Computed properties of Mg3Zn3Ga4N8 (C2)

This crystal was derived from Mg3Al2N4 (C2/c) by replacing 50% of the Mg by Zn in an ordered pattern, then replacing Al by Ga.

Method
VASP relaxed the cell in r2SCAN, with PBE PAW potentials (N, Mg, Zn, Ga_d), a 520 eV cutoff, Gaussian smearing of 0.02 eV. That geometry also served for the hybrid PBE0 (VASP). A copy was also relaxed with PBEsol (VASP).

Computing times, on virtual CPUs of a shared server
Method | k-points | One run
r2SCAN (VASP) | 4×4×4 | 3.8 min on 6 CPUs
PBEsol (VASP) | 4×4×4 | 4 min on 2 CPUs
PBE0 (VASP) | 2×2×2 | 9.5 min on 4 CPUs
One run is the wall time to compute the 18-atom cell from scratch, at fixed geometry with those k-points, plus any analysis of its bands, orbitals and charges, which differs between methods.

Structure
{"space_group": "C2 (No. 5)", "abc_angstrom": [11.071, 6.797, 5.621], "angles": [90, 92.24, 90], "sites": [["N", "4c", 0.1394, 0.154, 0.6604], ["N", "4c", 0.1242, 0.8584, 0.1668], ["N", "4c", 0.3772, 0.1025, 0.321], ["N", "4c", 0.1278, 0.3969, 0.1751], ["Zn", "4c", 0.1399, 0.1271, 0.2986], ["Mg", "4c", 0.4144, 0.3874, 0.2042], ["Mg", "2b", 0, 0.3855, 0.5], ["Zn", "2a", 0, 0.5542, 0], ["Ga", "4c", 0.3189, 0.1249, 0.6395], ["Ga", "4c", 0.3087, 0.879, 0.141]]}

Properties
Property | Method and value
Band gap (eV) | r2SCAN gives 1.50, PBE0 gives 3.05, PBEsol gives 1.06
Formation energy (eV/atom) | r2SCAN gives −0.441, PBEsol gives −0.372
Volume per atom (Å³) | r2SCAN gives 11.74, PBEsol gives 11.72
Harmonic-mean electron mass (m_e) | r2SCAN gives 0.157, PBEsol gives 0.133

In r2SCAN the gap is direct; the valence edge is mainly N p; the conduction edge is mainly N s and Zn s.

Stability
At 0 K, the machine-learned potential PET-OMat-S finds no imaginary vibration at the zone centre.